Relaxed structures: Cd4SnSe5

A uniaxial stress strained Cd4SnSe5 along [110]. Positive strain is tensile. Indices refer to the conventional cell of the ordered crystal (I4/mmm). On the cubic axes of the simpler crystal in which Cd and Sn aren't told apart, [110] is of the type <100>. The atoms and the rest of the lattice relaxed, so that the only stress is the imposed one.

Cd4SnSe5 (I4/mmm), relaxed in HISS (our DFT code):
{"group": "I4/mmm", "cell": {"a": 4.056, "c": 28.609}, "sites": [["Cd", "4e", 0, 0, 0.2012], ["Cd", "4e", 0, 0, 0.3969], ["Se", "2b", 0, 0, 0.5], ["Se", "4e", 0, 0, 0.1026], ["Se", "4e", 0, 0, 0.2992], ["Sn", "2a", 0, 0, 0]]}

Cd4SnSe5 (I4/mmm), relaxed in LDA (CP2K):
{"group": "I4/mmm", "cell": {"a": 3.994, "c": 28.287}, "sites": [["Cd", "4e", 0, 0, 0.2012], ["Cd", "4e", 0, 0, 0.3974], ["Se", "2b", 0, 0, 0.5], ["Se", "4e", 0, 0, 0.1015], ["Se", "4e", 0, 0, 0.2996], ["Sn", "2a", 0, 0, 0]]}

Cd4SnSe5 (I4/mmm), -2% uniaxial strain along [110], relaxed in r2SCAN (our DFT code):
{"group": "Fmmm", "cell": {"a": 5.635, "b": 5.785, "c": 28.892}, "sites": [["Cd", "8i", 0, 0, 0.2011], ["Cd", "8i", 0, 0, 0.3968], ["Se", "4b", 0, 0, 0.5], ["Se", "8i", 0, 0, 0.1019], ["Se", "8i", 0, 0, 0.2993], ["Sn", "4a", 0, 0, 0]]}

Cd4SnSe5 (I4/mmm), -2% uniaxial strain along [110], relaxed in PBEsol (our DFT code):
{"group": "Fmmm", "cell": {"a": 5.576, "b": 5.726, "c": 28.598}, "sites": [["Cd", "8i", 0, 0, 0.2011], ["Cd", "8i", 0, 0, 0.3968], ["Se", "4b", 0, 0, 0.5], ["Se", "8i", 0, 0, 0.1016], ["Se", "8i", 0, 0, 0.2995], ["Sn", "4a", 0, 0, 0]]}

Cd4SnSe5 (I4/mmm), -2% uniaxial strain along [110], relaxed in HISS (our DFT code):
{"group": "Fmmm", "cell": {"a": 5.621, "b": 5.764, "c": 28.775}, "sites": [["Cd", "8i", 0, 0, 0.2011], ["Cd", "8i", 0, 0, 0.3968], ["Se", "4b", 0, 0, 0.5], ["Se", "8i", 0, 0, 0.1023], ["Se", "8i", 0, 0, 0.2992], ["Sn", "4a", 0, 0, 0]]}

Cd4SnSe5 (I4/mmm), -2% uniaxial strain along [110], relaxed in HSE06 (our DFT code):
{"group": "Fmmm", "cell": {"a": 5.64, "b": 5.783, "c": 28.886}, "sites": [["Cd", "8i", 0, 0, 0.2011], ["Cd", "8i", 0, 0, 0.3968], ["Se", "4b", 0, 0, 0.5], ["Se", "8i", 0, 0, 0.102], ["Se", "8i", 0, 0, 0.2992], ["Sn", "4a", 0, 0, 0]]}

Cd4SnSe5 (I4/mmm), -2% uniaxial strain along [110], relaxed in LDA (CP2K):
{"group": "Fmmm", "cell": {"a": 5.535, "b": 5.683, "c": 28.429}, "sites": [["Cd", "8i", 0, 0, 0.2012], ["Cd", "8i", 0, 0, 0.3972], ["Se", "4b", 0, 0, 0.5], ["Se", "8i", 0, 0, 0.1012], ["Se", "8i", 0, 0, 0.2997], ["Sn", "4a", 0, 0, 0]]}

Cd4SnSe5 (I4/mmm), -1% uniaxial strain along [110], relaxed in r2SCAN (our DFT code):
{"group": "Fmmm", "cell": {"a": 5.693, "b": 5.769, "c": 28.806}, "sites": [["Cd", "8i", 0, 0, 0.2011], ["Cd", "8i", 0, 0, 0.3969], ["Se", "4b", 0, 0, 0.5], ["Se", "8i", 0, 0, 0.1021], ["Se", "8i", 0, 0, 0.2992], ["Sn", "4a", 0, 0, 0]]}

Cd4SnSe5 (I4/mmm), -1% uniaxial strain along [110], relaxed in PBEsol (our DFT code):
{"group": "Fmmm", "cell": {"a": 5.632, "b": 5.709, "c": 28.513}, "sites": [["Cd", "8i", 0, 0, 0.2012], ["Cd", "8i", 0, 0, 0.397], ["Se", "4b", 0, 0, 0.5], ["Se", "8i", 0, 0, 0.1018], ["Se", "8i", 0, 0, 0.2994], ["Sn", "4a", 0, 0, 0]]}

Cd4SnSe5 (I4/mmm), -1% uniaxial strain along [110], relaxed in HISS (our DFT code):
{"group": "Fmmm", "cell": {"a": 5.678, "b": 5.75, "c": 28.685}, "sites": [["Cd", "8i", 0, 0, 0.2011], ["Cd", "8i", 0, 0, 0.3969], ["Se", "4b", 0, 0, 0.5], ["Se", "8i", 0, 0, 0.1025], ["Se", "8i", 0, 0, 0.2992], ["Sn", "4a", 0, 0, 0]]}

Cd4SnSe5 (I4/mmm), -1% uniaxial strain along [110], relaxed in HSE06 (our DFT code):
{"group": "Fmmm", "cell": {"a": 5.697, "b": 5.769, "c": 28.792}, "sites": [["Cd", "8i", 0, 0, 0.2011], ["Cd", "8i", 0, 0, 0.3969], ["Se", "4b", 0, 0, 0.5], ["Se", "8i", 0, 0, 0.1023], ["Se", "8i", 0, 0, 0.2993], ["Sn", "4a", 0, 0, 0]]}

Cd4SnSe5 (I4/mmm), -1% uniaxial strain along [110], relaxed in LDA (CP2K):
{"group": "Fmmm", "cell": {"a": 5.592, "b": 5.666, "c": 28.353}, "sites": [["Cd", "8i", 0, 0, 0.2012], ["Cd", "8i", 0, 0, 0.3973], ["Se", "4b", 0, 0, 0.5], ["Se", "8i", 0, 0, 0.1013], ["Se", "8i", 0, 0, 0.2996], ["Sn", "4a", 0, 0, 0]]}

Cd4SnSe5 (I4/mmm), +1% uniaxial strain along [110], relaxed in r2SCAN (our DFT code):
{"group": "Fmmm", "cell": {"a": 5.731, "b": 5.808, "c": 28.677}, "sites": [["Cd", "8i", 0, 0, 0.2012], ["Cd", "8i", 0, 0, 0.397], ["Se", "4b", 0, 0, 0.5], ["Se", "8i", 0, 0, 0.1023], ["Se", "8i", 0, 0, 0.2992], ["Sn", "4a", 0, 0, 0]]}

Cd4SnSe5 (I4/mmm), +1% uniaxial strain along [110], relaxed in PBEsol (our DFT code):
{"group": "Fmmm", "cell": {"a": 5.671, "b": 5.746, "c": 28.382}, "sites": [["Cd", "8i", 0, 0, 0.2012], ["Cd", "8i", 0, 0, 0.3972], ["Se", "4b", 0, 0, 0.5], ["Se", "8i", 0, 0, 0.1021], ["Se", "8i", 0, 0, 0.2994], ["Sn", "4a", 0, 0, 0]]}

Cd4SnSe5 (I4/mmm), +1% uniaxial strain along [110], relaxed in HSE06 (our DFT code):
{"group": "Fmmm", "cell": {"a": 5.741, "b": 5.812, "c": 28.643}, "sites": [["Cd", "8i", 0, 0, 0.2012], ["Cd", "8i", 0, 0, 0.3971], ["Se", "4b", 0, 0, 0.5], ["Se", "8i", 0, 0, 0.1026], ["Se", "8i", 0, 0, 0.2993], ["Sn", "4a", 0, 0, 0]]}

Cd4SnSe5 (I4/mmm), +1% uniaxial strain along [110], relaxed in LDA (CP2K):
{"group": "Fmmm", "cell": {"a": 5.632, "b": 5.705, "c": 28.228}, "sites": [["Cd", "8i", 0, 0, 0.2012], ["Cd", "8i", 0, 0, 0.3975], ["Se", "4b", 0, 0, 0.5], ["Se", "8i", 0, 0, 0.1016], ["Se", "8i", 0, 0, 0.2996], ["Sn", "4a", 0, 0, 0]]}

Cd4SnSe5 (I4/mmm), +2% uniaxial strain along [110], relaxed in r2SCAN (our DFT code):
{"group": "Fmmm", "cell": {"a": 5.718, "b": 5.865, "c": 28.614}, "sites": [["Cd", "8i", 0, 0, 0.2012], ["Cd", "8i", 0, 0, 0.397], ["Se", "4b", 0, 0, 0.5], ["Se", "8i", 0, 0, 0.1024], ["Se", "8i", 0, 0, 0.2992], ["Sn", "4a", 0, 0, 0]]}

Cd4SnSe5 (I4/mmm), +2% uniaxial strain along [110], relaxed in PBEsol (our DFT code):
{"group": "Fmmm", "cell": {"a": 5.655, "b": 5.803, "c": 28.325}, "sites": [["Cd", "8i", 0, 0, 0.2012], ["Cd", "8i", 0, 0, 0.3972], ["Se", "4b", 0, 0, 0.5], ["Se", "8i", 0, 0, 0.1022], ["Se", "8i", 0, 0, 0.2994], ["Sn", "4a", 0, 0, 0]]}

Cd4SnSe5 (I4/mmm), +2% uniaxial strain along [110], relaxed in HISS (our DFT code):
{"group": "Fmmm", "cell": {"a": 5.711, "b": 5.85, "c": 28.468}, "sites": [["Cd", "8i", 0, 0, 0.2012], ["Cd", "8i", 0, 0, 0.3969], ["Se", "4b", 0, 0, 0.5], ["Se", "8i", 0, 0, 0.1028], ["Se", "8i", 0, 0, 0.2992], ["Sn", "4a", 0, 0, 0]]}

Cd4SnSe5 (I4/mmm), +2% uniaxial strain along [110], relaxed in HSE06 (our DFT code):
{"group": "Fmmm", "cell": {"a": 5.728, "b": 5.87, "c": 28.579}, "sites": [["Cd", "8i", 0, 0, 0.2012], ["Cd", "8i", 0, 0, 0.3971], ["Se", "4b", 0, 0, 0.5], ["Se", "8i", 0, 0, 0.1026], ["Se", "8i", 0, 0, 0.2993], ["Sn", "4a", 0, 0, 0]]}

Cd4SnSe5 (I4/mmm), +2% uniaxial strain along [110], relaxed in LDA (CP2K):
{"group": "Fmmm", "cell": {"a": 5.618, "b": 5.761, "c": 28.172}, "sites": [["Cd", "8i", 0, 0, 0.2013], ["Cd", "8i", 0, 0, 0.3975], ["Se", "4b", 0, 0, 0.5], ["Se", "8i", 0, 0, 0.1017], ["Se", "8i", 0, 0, 0.2996], ["Sn", "4a", 0, 0, 0]]}

Cd4SnSe5 (I4/mmm), +2% uniaxial strain along [110], other dimensions held, relaxed in r2SCAN (our DFT code):
{"group": "Fmmm", "cell": {"a": 5.75, "b": 5.865, "c": 28.736}, "sites": [["Cd", "8i", 0, 0, 0.2012], ["Cd", "8i", 0, 0, 0.3969], ["Se", "4b", 0, 0, 0.5], ["Se", "8i", 0, 0, 0.1024], ["Se", "8i", 0, 0, 0.2992], ["Sn", "4a", 0, 0, 0]]}

Cd4SnSe5 (I4/mmm), +2% uniaxial strain along [110], other dimensions held, relaxed in PBEsol (our DFT code):
{"group": "Fmmm", "cell": {"a": 5.689, "b": 5.803, "c": 28.442}, "sites": [["Cd", "8i", 0, 0, 0.2012], ["Cd", "8i", 0, 0, 0.3972], ["Se", "4b", 0, 0, 0.5], ["Se", "8i", 0, 0, 0.1022], ["Se", "8i", 0, 0, 0.2993], ["Sn", "4a", 0, 0, 0]]}

Cd4SnSe5 (I4/mmm), +2% uniaxial strain along [110], other dimensions held, relaxed in HISS (our DFT code):
{"group": "Fmmm", "cell": {"a": 5.735, "b": 5.85, "c": 28.61}, "sites": [["Cd", "8i", 0, 0, 0.2012], ["Cd", "8i", 0, 0, 0.3968], ["Se", "4b", 0, 0, 0.5], ["Se", "8i", 0, 0, 0.1028], ["Se", "8i", 0, 0, 0.2992], ["Sn", "4a", 0, 0, 0]]}

Cd4SnSe5 (I4/mmm), +2% uniaxial strain along [110], other dimensions held, relaxed in HSE06 (our DFT code):
{"group": "Fmmm", "cell": {"a": 5.755, "b": 5.87, "c": 28.712}, "sites": [["Cd", "8i", 0, 0, 0.2012], ["Cd", "8i", 0, 0, 0.3969], ["Se", "4b", 0, 0, 0.5], ["Se", "8i", 0, 0, 0.1027], ["Se", "8i", 0, 0, 0.2992], ["Sn", "4a", 0, 0, 0]]}

Cd4SnSe5 (I4/mmm), +2% uniaxial strain along [110], other dimensions held, relaxed in LDA (CP2K):
{"group": "Fmmm", "cell": {"a": 5.648, "b": 5.761, "c": 28.289}, "sites": [["Cd", "8i", 0, 0, 0.2012], ["Cd", "8i", 0, 0, 0.3975], ["Se", "4b", 0, 0, 0.5], ["Se", "8i", 0, 0, 0.1018], ["Se", "8i", 0, 0, 0.2995], ["Sn", "4a", 0, 0, 0]]}
